Crystal record: K3MgCdBiO6 (C2)

K3MgCdBiO6 was modelled from Na3Mg2BiO6 (C2/m) by replacing Na by K, then replacing 50% of the Mg by Co in an ordered pattern, then replacing Co by Cd.

Structure relaxed by HSE06 in our DFT code. Also run on that structure: r2SCAN+rVV10 (our DFT code). Relaxed separately: r2SCAN (our DFT code) and the machine-learned potential PET-OMat-S.

Computing times, on virtual CPUs of a shared AMD EPYC server
Method | k-points | One run
HSE06 (our DFT code) | 4×4×3 | 59 s on 2 CPUs
r2SCAN (our DFT code) | 7×7×5 | 2.9 min on 1 CPU
r2SCAN+rVV10 (our DFT code) | 7×7×5 | 2.2 min on 2 CPUs
MS1 (VASP) | 7×7×5 | not given
HSEsol (our DFT code) | 4×4×3 | 66 s on 2 CPUs
PET-OMat-S | n/a | under 1 s on 1 CPU
One run is the wall time to compute the 12-atom cell from scratch, at fixed geometry with those k-points, plus any analysis of its bands, orbitals and charges, which differs between methods. Semilocal runs correct the energies, forces and stresses of HSE06 (our DFT code) and HSEsol (our DFT code) for a coarse k-mesh, and a single run's time leaves them out.

Spin-orbit coupling is left out of the properties listed below, though the crystal holds Bi. The HSE06 k-mesh is coarse, which can put its gap about 0.05 eV off.

Monoclinic, C2 (No. 5), with a = 5.724 Å, b = 9.922 Å, c = 6.400 Å, β = 107.3°
O 4c (0.250, 0.490, 0.313), 4c (0.234, 0.348, 0.685), 4c (0.296, 0.162, 0.316)
K 2a (0, 0.003, 0), 2a (0, 0.325, 0), 2a (0, 0.673, 0)
Cd 2b (0, 0.166, 1/2)
Mg 2b (0, 0.833, 1/2)
Bi 2b (0, 0.500, 1/2)

K has 6 O at 2.62 to 2.79 Å; Mg has 6 O at 2.20 to 2.21 Å; Cd has 6 O at 2.33 to 2.35 Å.

At 0 K, HSE06 finds no imaginary vibration at the zone centre.

Property | Method and value
Band gap (eV) | HSE06 gives 2.99, r2SCAN gives 1.90, r2SCAN+rVV10 gives 1.99
Formation energy (eV/atom) | HSE06 gives −1.468, r2SCAN gives −1.668
Volume per atom (Å³) | HSE06 gives 14.46, r2SCAN gives 14.45, PET-OMat-S gives 15.13
Bulk modulus (GPa) | PET-OMat-S gives 75
Harmonic-mean electron mass (m_e) | r2SCAN gives 0.445, r2SCAN+rVV10 gives 0.419
Shear modulus (GPa) | PET-OMat-S gives 41
Debye temperature from elasticity (K) | PET-OMat-S gives 379

In HSE06 the gap is indirect.